Relaxed structures: Mn3Co2Pt2Ni5

One point defect at a time was put into Mn3Co2Pt2Ni5: Co-on-Mn antisite (next to 4 Co, 4 Ni and 4 Pt); Mn vacancy (next to 2 Co, 9 Ni and 1 Pt). The perfect cell has 24 atoms. Its lattice was held, and the atoms relaxed.

Mn3Co2Pt2Ni5 (Pm), spin-polarized, relaxed in r2SCAN:
{"group": "Pm", "cell": {"a": 5.181, "b": 3.678, "c": 8.113, "beta": 106.58}, "sites": [["Co", "1b", 0.6708, 0.5, 0.8408], ["Co", "1b", 0.9989, 0.5, 0.4868], ["Mn", "1a", 0.0064, 0, 0.0162], ["Mn", "1a", 0.3325, 0, 0.6583], ["Mn", "1a", 0.6551, 0, 0.3233], ["Ni", "1a", 0.164, 0, 0.333], ["Ni", "1a", 0.5113, 0, 0.0066], ["Ni", "1b", 0.3358, 0.5, 0.1738], ["Ni", "1b", 0.4877, 0.5, 0.4908], ["Ni", "1b", 0.8328, 0.5, 0.1694], ["Pt", "1a", 0.8232, 0, 0.6585], ["Pt", "1b", 0.1814, 0.5, 0.8425]]}

A neutral Co-on-Mn antisite (next to 4 Co, 4 Ni and 4 Pt) in Mn3Co2Pt2Ni5 (Pm), 24-atom cell, spin-polarized, relaxed in r2SCAN:
24
Lattice="-5.1805 3.6785 -0.0921 -5.1805 -3.6785 -0.0921 2.728 0 7.8252" pbc="T T T"
Ni -7.727 0 -0.102
Mn -5.204 0 0.041
Ni -2.553 0 -0.015
Mn -0.004 0 0.123
Ni -6.457 -1.844 1.205
Ni -6.457 1.844 1.205
Ni -3.864 -1.838 1.281
Ni -3.864 1.838 1.281
Mn -7.738 0 2.36
Ni -5.15 0 2.506
Mn -2.576 0 2.476
Ni 0.052 0 2.623
Co -6.35 -1.881 3.709
Co -6.35 1.881 3.709
Ni -3.866 -1.864 3.761
Ni -3.866 1.864 3.761
Pt -7.727 0 4.962
Mn -5.079 0 5.031
Pt -2.53 0 5.089
Co 0.101 0 5.117
Co -3.789 -1.884 6.436
Co -3.789 1.884 6.436
Pt -1.132 -1.821 6.522
Pt -1.132 1.821 6.522

A neutral Co-on-Mn antisite (next to 4 Co, 4 Ni and 4 Pt) in Mn3Co2Pt2Ni5 (Pm), 24-atom cell, spin-polarized, relaxed in PBEsol:
24
Lattice="-5.1098 3.5582 0.0145 -5.1098 -3.5582 0.0145 2.5331 0 7.635" pbc="T T T"
Ni -7.603 0 0.067
Mn -5.151 0 0.114
Ni -2.505 0 0.062
Mn -0.029 0 0.087
Ni -6.382 -1.784 1.311
Ni -3.833 -1.781 1.337
Ni -6.382 1.784 1.311
Ni -3.833 1.781 1.337
Mn -7.657 0 2.5
Mn -2.563 0 2.504
Ni -5.13 0 2.564
Ni -0.009 0 2.56
Co -6.34 -1.808 3.777
Ni -3.903 -1.794 3.776
Co -6.34 1.808 3.777
Ni -3.903 1.794 3.776
Pt -7.724 0 5.031
Pt -2.624 0 5.045
Co -0.002 0 5.023
Mn -5.116 0 5.06
Co -3.882 -1.815 6.405
Pt -1.254 -1.767 6.434
Co -3.882 1.815 6.405
Pt -1.254 1.767 6.434

A neutral Mn vacancy (next to 2 Co, 9 Ni and 1 Pt) in Mn3Co2Pt2Ni5 (Pm), 24-atom cell, spin-polarized, relaxed in r2SCAN:
23
Lattice="-5.1805 3.6785 -0.0921 -5.1805 -3.6785 -0.0921 2.728 0 7.8252" pbc="T T T"
Ni -7.719 0 0.009
Mn -5.159 0 0.035
Ni -2.558 0 0.012
Mn -0.033 0 0.136
Ni -6.466 -1.807 1.215
Ni -6.466 1.807 1.215
Ni -3.846 -1.868 1.307
Ni -3.846 1.868 1.307
Ni -5.138 0 2.481
Mn -2.564 0 2.468
Ni 0.057 0 2.607
Co -6.423 -1.785 3.622
Co -6.423 1.785 3.622
Ni -3.863 -1.863 3.727
Ni -3.863 1.863 3.727
Pt -7.731 0 4.918
Mn -5.075 0 5.001
Pt -2.519 0 5.059
Mn 0.092 0 5.127
Pt -1.13 -1.865 6.54
Co -3.77 -1.828 6.478
Co -3.77 1.828 6.478
Pt -1.13 1.865 6.54

A neutral Mn vacancy (next to 2 Co, 9 Ni and 1 Pt) in Mn3Co2Pt2Ni5 (Pm), 24-atom cell, spin-polarized, relaxed in PBEsol:
23
Lattice="-5.1098 3.5582 0.0145 -5.1098 -3.5582 0.0145 2.5331 0 7.635" pbc="T T T"
Ni -7.599 0 0.132
Mn -5.125 0 0.109
Ni -2.514 0 0.08
Mn -0.055 0 0.084
Ni -6.387 -1.76 1.319
Ni -6.387 1.76 1.319
Ni -3.819 -1.816 1.361
Ni -3.819 1.816 1.361
Ni -5.133 0 2.541
Mn -2.565 0 2.5
Ni -0.023 0 2.56
Co -6.388 -1.738 3.713
Co -6.388 1.738 3.713
Ni -3.91 -1.783 3.768
Ni -3.91 1.783 3.768
Pt -7.723 0 4.966
Pt -2.597 0 5.028
Mn -5.101 0 5.057
Mn 0.004 0 5.055
Co -3.858 -1.781 6.43
Pt -1.248 -1.799 6.439
Co -3.858 1.781 6.43
Pt -1.248 1.799 6.439
